Relaxed structures: Zr15TaAu4C8As4

A second Ta atom was put on Zr sites at different distances from the first, in Ta-doped Zr4AuC2As. All runs used one cell of 32 atoms, in which the atoms and the lattice relaxed.

Zr15TaAu4C8As4 (P3m1), relaxed in r2SCAN:
{"group": "P3m1", "cell": {"a": 6.812, "c": 13.22}, "sites": [["As", "1a", 0, 0, 0.4995], ["As", "3d", 0.0022, 0.5011, 0.4992], ["Au", "1b", "1/3", "2/3", 0.9987], ["Au", "3d", 0.3041, 0.1521, 0.0033], ["C", "1c", "2/3", "1/3", 0.2582], ["C", "1c", "2/3", "1/3", 0.7411], ["C", "3d", 0.1631, 0.3262, 0.2573], ["C", "3d", 0.1672, 0.3343, 0.7397], ["Ta", "1a", 0, 0, 0.1774], ["Zr", "1a", 0, 0, 0.8326], ["Zr", "1b", "1/3", "2/3", 0.3521], ["Zr", "1b", "1/3", "2/3", 0.6451], ["Zr", "3d", 0.3338, 0.1669, 0.6436], ["Zr", "3d", 0.3348, 0.1674, 0.3559], ["Zr", "3d", 0.5009, 0.0018, 0.1609], ["Zr", "3d", 0.5014, 0.0028, 0.8386]]}

Zr15TaAu4C8As4 (P3m1), relaxed in PBEsol:
{"group": "P3m1", "cell": {"a": 6.708, "c": 13.241}, "sites": [["As", "1a", 0, 0, 0.4995], ["As", "3d", 0.0027, 0.5013, 0.4993], ["Au", "1b", "1/3", "2/3", 0.999], ["Au", "3d", 0.304, 0.152, 0.0033], ["C", "1c", "2/3", "1/3", 0.2574], ["C", "1c", "2/3", "1/3", 0.7422], ["C", "3d", 0.1637, 0.3274, 0.2565], ["C", "3d", 0.1672, 0.3345, 0.7408], ["Ta", "1a", 0, 0, 0.1766], ["Zr", "1a", 0, 0, 0.8323], ["Zr", "1b", "1/3", "2/3", 0.3508], ["Zr", "1b", "1/3", "2/3", 0.6463], ["Zr", "3d", 0.3341, 0.167, 0.6448], ["Zr", "3d", 0.3348, 0.1674, 0.3546], ["Zr", "3d", 0.501, 0.0021, 0.161], ["Zr", "3d", 0.5011, 0.0023, 0.8384]]}

Zr7TaAu2C4As2 (Cm), close pair, relaxed in r2SCAN:
{"group": "Cm", "cell": {"a": 11.745, "b": 6.79, "c": 13.197, "beta": 90.11}, "sites": [["As", "2a", 0.3343, 0, 0.5006], ["As", "2a", 0.3372, 0.5, 0.5039], ["As", "4b", 0.0805, 0.2454, 0.5044], ["Au", "2a", 0.4856, 0.5, 0.9965], ["Au", "2a", 0.4959, 0, 0.0005], ["Au", "4b", 0.2606, 0.2673, 0.9957], ["C", "2a", 0.1621, 0, 0.7383], ["C", "2a", 0.1653, 0.5, 0.2615], ["C", "2a", 0.1661, 0, 0.2596], ["C", "2a", 0.1706, 0.5, 0.7424], ["C", "4b", 0.4163, 0.2488, 0.261], ["C", "4b", 0.418, 0.2604, 0.739], ["Ta", "2a", 0.0009, 0, 0.6497], ["Ta", "2a", 0.3345, 0.5, 0.8213], ["Zr", "2a", 0.0011, 0.5, 0.6462], ["Zr", "2a", 0.3308, 0, 0.1634], ["Zr", "2a", 0.3317, 0.5, 0.1683], ["Zr", "2a", 0.3333, 0, 0.8328], ["Zr", "2a", 0.4994, 0, 0.3568], ["Zr", "2a", 0.4998, 0.5, 0.3556], ["Zr", "4b", 0.0833, 0.2487, 0.1619], ["Zr", "4b", 0.0847, 0.2487, 0.8385], ["Zr", "4b", 0.2494, 0.2494, 0.3583], ["Zr", "4b", 0.2496, 0.2498, 0.6424]]}

Zr7TaAu2C4As2 (Cm), close pair, relaxed in PBEsol:
{"group": "Cm", "cell": {"a": 11.58, "b": 6.694, "c": 13.198, "beta": 90.05}, "sites": [["As", "2a", 0.3344, 0, 0.5007], ["As", "2a", 0.3373, 0.5, 0.5037], ["As", "4b", 0.0803, 0.2453, 0.5042], ["Au", "2a", 0.4859, 0.5, 0.9967], ["Au", "2a", 0.4955, 0, 0.0001], ["Au", "4b", 0.2606, 0.2671, 0.9957], ["C", "2a", 0.1625, 0, 0.7391], ["C", "2a", 0.1656, 0.5, 0.2603], ["C", "2a", 0.1664, 0, 0.2586], ["C", "2a", 0.1698, 0.5, 0.7433], ["C", "4b", 0.4166, 0.2486, 0.2599], ["C", "4b", 0.4177, 0.259, 0.7399], ["Ta", "2a", 0.0008, 0, 0.6505], ["Ta", "2a", 0.3339, 0.5, 0.8224], ["Zr", "2a", 0.0001, 0, 0.3543], ["Zr", "2a", 0.001, 0.5, 0.6474], ["Zr", "2a", 0.3316, 0, 0.1637], ["Zr", "2a", 0.3322, 0.5, 0.1683], ["Zr", "2a", 0.3326, 0, 0.8329], ["Zr", "2a", 0.4997, 0, 0.3559], ["Zr", "4b", 0.0837, 0.2492, 0.162], ["Zr", "4b", 0.0843, 0.2487, 0.8386], ["Zr", "4b", 0.2494, 0.2499, 0.6437], ["Zr", "4b", 0.2495, 0.2494, 0.3573]]}

Zr7TaAu2C4As2 (P3m1), middle pair, relaxed in r2SCAN:
{"group": "P3m1", "cell": {"a": 6.784, "c": 13.195}, "sites": [["As", "1a", 0, 0, 0.4997], ["As", "3d", 0.0101, 0.5051, 0.4957], ["Au", "1b", "1/3", "2/3", 0.9988], ["Au", "3d", 0.2992, 0.1496, 0.0046], ["C", "1c", "2/3", "1/3", 0.2587], ["C", "1c", "2/3", "1/3", 0.7399], ["C", "3d", 0.167, 0.3339, 0.7392], ["C", "3d", 0.1686, 0.3372, 0.2603], ["Ta", "1a", 0, 0, 0.1833], ["Ta", "1b", "1/3", "2/3", 0.3467], ["Zr", "1a", 0, 0, 0.8312], ["Zr", "1b", "1/3", "2/3", 0.6461], ["Zr", "3d", 0.3335, 0.1668, 0.6419], ["Zr", "3d", 0.3356, 0.1678, 0.3572], ["Zr", "3d", 0.5005, 0.001, 0.1618], ["Zr", "3d", 0.5021, 0.0042, 0.838]]}

Zr7TaAu2C4As2 (P3m1), middle pair, relaxed in PBEsol:
{"group": "P3m1", "cell": {"a": 6.687, "c": 13.201}, "sites": [["As", "1a", 0, 0, 0.4996], ["As", "3d", 0.0107, 0.5054, 0.4959], ["Au", "1b", "1/3", "2/3", 0.999], ["Au", "3d", 0.3003, 0.1502, 0.0045], ["C", "1c", "2/3", "1/3", 0.2578], ["C", "1c", "2/3", "1/3", 0.7409], ["C", "3d", 0.1669, 0.3339, 0.7402], ["C", "3d", 0.1682, 0.3364, 0.2596], ["Ta", "1a", 0, 0, 0.1819], ["Ta", "1b", "1/3", "2/3", 0.346], ["Zr", "1a", 0, 0, 0.8312], ["Zr", "1b", "1/3", "2/3", 0.6471], ["Zr", "3d", 0.334, 0.167, 0.6429], ["Zr", "3d", 0.3358, 0.1679, 0.3561], ["Zr", "3d", 0.5007, 0.0015, 0.1618], ["Zr", "3d", 0.5017, 0.0034, 0.8378]]}

Zr7TaAu2C4As2 (Cm), far pair, relaxed in r2SCAN:
{"group": "Cm", "cell": {"a": 11.751, "b": 6.777, "c": 13.212, "beta": 90.02}, "sites": [["As", "2a", 0.1654, 0.5, 0.5003], ["As", "2a", 0.1654, 0, 0.4997], ["As", "4b", 0.4179, 0.25, 0.5], ["Au", "2a", 0.0139, 0, 0.9952], ["Au", "2a", 0.0141, 0.5, 0.0049], ["Au", "4b", 0.2351, 0.2497, 0], ["C", "2a", 0.3298, 0.5, 0.256], ["C", "2a", 0.33, 0, 0.744], ["C", "2a", 0.3339, 0, 0.2582], ["C", "2a", 0.3341, 0.5, 0.7419], ["C", "4b", 0.0849, 0.2562, 0.2572], ["C", "4b", 0.0852, 0.2438, 0.7428], ["Ta", "2a", 0.168, 0.5, 0.1754], ["Ta", "2a", 0.1683, 0, 0.8246], ["Zr", "2a", 0.1674, 0, 0.1649], ["Zr", "2a", 0.1677, 0.5, 0.8351], ["Zr", "2a", 0.4993, 0, 0.3546], ["Zr", "2a", 0.4994, 0.5, 0.6454], ["Zr", "2a", 0.4998, 0.5, 0.3525], ["Zr", "2a", 0.5, 0, 0.6475], ["Zr", "4b", 0.2505, 0.2492, 0.3565], ["Zr", "4b", 0.2507, 0.2509, 0.6435], ["Zr", "4b", 0.4152, 0.251, 0.1587], ["Zr", "4b", 0.4155, 0.249, 0.8413]]}

Zr7TaAu2C4As2 (Cm), far pair, relaxed in PBEsol:
{"group": "Cm", "cell": {"a": 11.572, "b": 6.678, "c": 13.239, "beta": 90.02}, "sites": [["As", "2a", 0.1653, 0, 0.4997], ["As", "2a", 0.1653, 0.5, 0.5003], ["As", "4b", 0.4182, 0.25, 0.5], ["Au", "2a", 0.0141, 0, 0.9956], ["Au", "2a", 0.0141, 0.5, 0.0044], ["Au", "4b", 0.2344, 0.25, 0], ["C", "2a", 0.3306, 0.5, 0.2551], ["C", "2a", 0.3308, 0, 0.7449], ["C", "2a", 0.3341, 0, 0.2572], ["C", "2a", 0.3343, 0.5, 0.7428], ["C", "4b", 0.0846, 0.2553, 0.2562], ["C", "4b", 0.0848, 0.2447, 0.7438], ["Ta", "2a", 0.1679, 0.5, 0.1746], ["Ta", "2a", 0.1683, 0, 0.8254], ["Zr", "2a", 0.1676, 0, 0.165], ["Zr", "2a", 0.1679, 0.5, 0.835], ["Zr", "2a", 0.4994, 0, 0.3532], ["Zr", "2a", 0.4995, 0.5, 0.6468], ["Zr", "2a", 0.4996, 0.5, 0.3509], ["Zr", "2a", 0.4997, 0, 0.6491], ["Zr", "4b", 0.2506, 0.2494, 0.3549], ["Zr", "4b", 0.2507, 0.2506, 0.6451], ["Zr", "4b", 0.4153, 0.2505, 0.1587], ["Zr", "4b", 0.4156, 0.2495, 0.8413]]}
